Relaxed structures: ZrNCl

Hydrostatic pressure was applied to ZrNCl. The atoms and the lattice relaxed at each pressure.

ZrNCl (R-3m), relaxed in vdW-DF-cx (SIESTA):
{"group": "R-3m", "cell": {"a": 3.601, "c": 27.431}, "sites": [["Cl", "6c", 0, 0, 0.3868], ["N", "6c", 0, 0, 0.198], ["Zr", "6c", 0, 0, 0.1188]]}

ZrNCl (R-3m), at 1.5 GPa, relaxed in vdW-DF-cx (SIESTA):
{"group": "R-3m", "cell": {"a": 3.589, "c": 26.761}, "sites": [["Cl", "6c", 0, 0, 0.3842], ["N", "6c", 0, 0, 0.1987], ["Zr", "6c", 0, 0, 0.1176]]}

ZrNCl (R-3m), at 3 GPa, relaxed in vdW-DF-cx (SIESTA):
{"group": "R-3m", "cell": {"a": 3.578, "c": 26.371}, "sites": [["Cl", "6c", 0, 0, 0.3828], ["N", "6c", 0, 0, 0.1991], ["Zr", "6c", 0, 0, 0.1169]]}

ZrNCl (R-3m), at 4.5 GPa, relaxed in vdW-DF-cx (SIESTA):
{"group": "R-3m", "cell": {"a": 3.567, "c": 26.097}, "sites": [["Cl", "6c", 0, 0, 0.3818], ["N", "6c", 0, 0, 0.1994], ["Zr", "6c", 0, 0, 0.1164]]}
